Relaxed structures: MgMoPd6

One point defect at a time was put into MgMoPd6: Mg vacancy; Pd vacancy (next to 2 Mg, 2 Mo and 8 Pd); Mo-on-Pd antisite (next to 2 Mg, 2 Mo and 8 Pd). The perfect cell has 32 atoms. Its lattice was held, and the atoms relaxed.

MgMoPd6 (P4/mmm), relaxed in PBEsol:
{"group": "P4/mmm", "cell": {"a": 3.883, "c": 7.806}, "sites": [["Mg", "1a", 0, 0, 0], ["Mo", "1b", 0, 0, 0.5], ["Pd", "1c", 0.5, 0.5, 0], ["Pd", "1d", 0.5, 0.5, 0.5], ["Pd", "4i", 0, 0.5, 0.2591]]}

A neutral Mg vacancy in MgMoPd6 (P4/mmm), 32-atom cell, relaxed in r2SCAN:
{"group": "I4/mmm", "cell": {"a": 7.81, "c": 15.731}, "sites": [["Mg", "2b", 0, 0, 0.5], ["Mg", "4c", 0, 0.5, 0], ["Mo", "4d", 0, 0.5, 0.25], ["Mo", "4e", 0, 0, 0.2483], ["Pd", "8f", 0.25, 0.25, 0.25], ["Pd", "8h", 0.2479, 0.2479, 0], ["Pd", "16n", 0, 0.2487, 0.1289], ["Pd", "16n", 0, 0.2501, 0.3706]]}

A neutral Mg vacancy in MgMoPd6 (P4/mmm), 32-atom cell, relaxed in PBEsol:
{"group": "I4/mmm", "cell": {"a": 7.767, "c": 15.612}, "sites": [["Mg", "2b", 0, 0, 0.5], ["Mg", "4c", 0, 0.5, 0], ["Mo", "4d", 0, 0.5, 0.25], ["Mo", "4e", 0, 0, 0.2485], ["Pd", "8f", 0.25, 0.25, 0.25], ["Pd", "8h", 0.247, 0.247, 0], ["Pd", "16n", 0, 0.2483, 0.1288], ["Pd", "16n", 0, 0.2502, 0.3708]]}

A neutral Pd vacancy (next to 2 Mg, 2 Mo and 8 Pd) in MgMoPd6 (P4/mmm), 32-atom cell, relaxed in r2SCAN:
{"group": "Imm2", "cell": {"a": 7.81, "b": 7.81, "c": 15.731}, "sites": [["Mg", "4c", 0.2402, 0, 0.2531], ["Mg", "4c", 0.2478, 0, 0.7501], ["Mo", "4c", 0.2495, 0.5, 0.5], ["Mo", "4c", 0.2497, 0, 0.4993], ["Pd", "2a", 0, 0, 0.1226], ["Pd", "2a", 0, 0, 0.6228], ["Pd", "2a", 0, 0, 0.8774], ["Pd", "2b", 0, 0.5, 0.1169], ["Pd", "2b", 0, 0.5, 0.382], ["Pd", "2b", 0, 0.5, 0.6177], ["Pd", "2b", 0, 0.5, 0.8799], ["Pd", "4d", 0, 0.2354, 0.4973], ["Pd", "4d", 0, 0.2458, 0.9998], ["Pd", "4d", 0, 0.2552, 0.7501], ["Pd", "4d", 0, 0.2552, 0.2509], ["Pd", "8e", 0.2474, 0.2452, 0.3795], ["Pd", "8e", 0.2488, 0.2514, 0.6204]]}

A neutral Pd vacancy (next to 2 Mg, 2 Mo and 8 Pd) in MgMoPd6 (P4/mmm), 32-atom cell, relaxed in PBEsol:
{"group": "Imm2", "cell": {"a": 7.767, "b": 7.767, "c": 15.612}, "sites": [["Mg", "4c", 0.2399, 0.5, 0.2534], ["Mg", "4c", 0.248, 0.5, 0.7501], ["Mo", "4c", 0.2494, 0.5, 0.4993], ["Mo", "4c", 0.2498, 0, 0.4999], ["Pd", "2a", 0, 0, 0.1169], ["Pd", "2a", 0, 0, 0.3819], ["Pd", "2a", 0, 0, 0.618], ["Pd", "2a", 0, 0, 0.8799], ["Pd", "2b", 0, 0.5, 0.1224], ["Pd", "2b", 0, 0.5, 0.6224], ["Pd", "2b", 0, 0.5, 0.8776], ["Pd", "4d", 0, 0.2446, 0.2508], ["Pd", "4d", 0, 0.245, 0.7501], ["Pd", "4d", 0, 0.2539, 0.9997], ["Pd", "4d", 0, 0.2635, 0.4975], ["Pd", "8e", 0.2476, 0.2541, 0.3797], ["Pd", "8e", 0.2489, 0.2487, 0.6203]]}

A neutral Mo-on-Pd antisite (next to 2 Mg, 2 Mo and 8 Pd) in MgMoPd6 (P4/mmm), 32-atom cell, relaxed in r2SCAN:
32
Lattice="0 7.8098 0 -7.8098 0 0 3.9049 3.9049 7.8655" pbc="T T T"
Pd -5.957 1.952 0.018
Pd -1.852 1.952 0.018
Pd -3.905 1.952 1.967
Pd -5.84 3.917 2.023
Pd -1.97 3.917 2.023
Pd -3.905 5.857 2.031
Pd -5.84 7.798 2.023
Pd -1.97 7.798 2.023
Pd 0 5.857 2.051
Mo 0 1.952 2.195
Pd -5.772 1.952 3.922
Pd -2.038 1.952 3.922
Mo 0 3.806 3.864
Mo -3.905 3.924 3.943
Pd -1.949 5.857 3.945
Pd 1.949 5.857 3.945
Mo -3.905 7.79 3.943
Mo 0 7.909 3.864
Pd -1.956 3.91 5.839
Pd 1.956 3.91 5.839
Pd -3.905 5.857 5.823
Pd -1.956 7.805 5.839
Pd 1.956 7.805 5.839
Pd 0 9.762 5.834
Pd 0 5.857 5.888
Pd -3.905 9.762 5.862
Mg 0 3.946 7.839
Mg 0 7.769 7.839
Mg -3.905 7.874 7.843
Mg -3.905 11.65 7.843
Pd -1.922 9.762 7.864
Pd 1.922 9.762 7.864

A neutral Mo-on-Pd antisite (next to 2 Mg, 2 Mo and 8 Pd) in MgMoPd6 (P4/mmm), 32-atom cell, relaxed in PBEsol:
32
Lattice="0 7.7667 0 -7.7667 0 0 3.8834 3.8834 7.8059" pbc="T T T"
Pd -5.91 1.942 0.016
Pd -1.856 1.942 0.016
Pd -3.883 1.942 1.969
Pd -5.811 3.893 2.011
Pd -1.955 3.893 2.011
Pd -3.883 5.825 2.013
Pd 0 5.825 2.037
Pd -5.811 7.757 2.011
Pd -1.955 7.757 2.011
Mo 0 1.942 2.155
Mo 0 3.803 3.846
Mo 0 7.848 3.846
Pd -5.763 1.942 3.895
Pd -2.004 1.942 3.895
Mo -3.883 3.9 3.91
Pd -1.944 5.825 3.912
Pd 1.944 5.825 3.912
Mo -3.883 7.75 3.91
Pd -1.945 3.889 5.793
Pd 1.945 3.889 5.793
Pd -3.883 5.825 5.784
Pd 0 5.825 5.833
Pd -1.945 7.761 5.793
Pd 1.945 7.761 5.793
Pd -3.883 9.708 5.806
Pd 0 9.708 5.791
Mg 0 3.918 7.783
Mg 0 7.732 7.783
Mg -3.883 7.826 7.784
Pd -1.918 9.708 7.804
Pd 1.918 9.708 7.804
Mg -3.883 11.591 7.784
